Tetragonal BaLi2GeS4 from first principles

BaLi2GeS4 was built from BaAg2GeS4 (I222) by replacing Ag by Li, then rearranging the Ge and Li atoms into a pattern of space group P-42c.

GPAW relaxed the cell in PBEsol, with GPAW's PBE PAW data sets, plane waves to 400 eV, Gaussian smearing of 0.1 eV. That geometry also served for the hybrid HSE06 (VASP) and TM (VASP).

Computing times, on virtual CPUs of a shared AMD EPYC server
Method | k-points | One run
PBEsol (GPAW) | 5×5×4 | 5.3 min on 4 CPUs
TM (VASP) | 5×5×4 | not given
TASK (VASP) | 5×5×4 | not given
HSE06 (VASP) | 3×3×2 | not given
One run is the wall time to compute the 16-atom cell from scratch, at fixed geometry with those k-points, plus any analysis of its bands, orbitals and charges, which differs between methods.

The formation energy's elemental references include the S8 molecule. TM is Tao and Mo's meta-GGA, which comes from an expansion of the density matrix. TM typically makes a semiconductor's gap 1.0 eV too narrow.

Property | Method and value
Band gap (eV) | PBEsol gives 1.21, HSE06 gives 2.33, TM gives 1.39
Formation energy (eV/atom) | PBEsol gives −1.088
Volume per atom (Å³) | PBEsol gives 23.15

In PBEsol the gap is indirect; the valence edge is mainly S p; the conduction edge is mainly S p and Ge s. r2SCAN in the program GPAW has no result, as it relaxes the crystal to another structure. The hybrid DSH in the program VASP has no result, as it needs a permittivity, and no sound one was reached.

The measured band gap is 3.66 eV (quoted by Chen et al., 2018; one of 2 reports; on samples of about this composition whose sites are disordered), while HSE06 gives 2.33 eV.

In PBEsol another ordering, of space group I-42m, lies 212 meV/atom lower.

The crystal is tetragonal (P-42c). Its primitive cell in POSCAR format:
BaLi2GeS4
1.0
0 6.3689 0
6.3689 0 0
0 0 -9.1308
S Li Ge Ba
8 4 2 2
Direct
0.2743 0.1861 0.8389
0.8139 0.7257 0.3389
0.1861 0.2743 0.3389
0.7257 0.8139 0.8389
0.7257 0.1861 0.1611
0.1861 0.7257 0.6611
0.8139 0.2743 0.6611
0.2743 0.8139 0.1611
0.5 0 0
0 0.5 0.5
0.5 0.5 0.25
0.5 0.5 0.75
0 0 0.75
0 0 0.25
0 0.5 0
0.5 0 0.5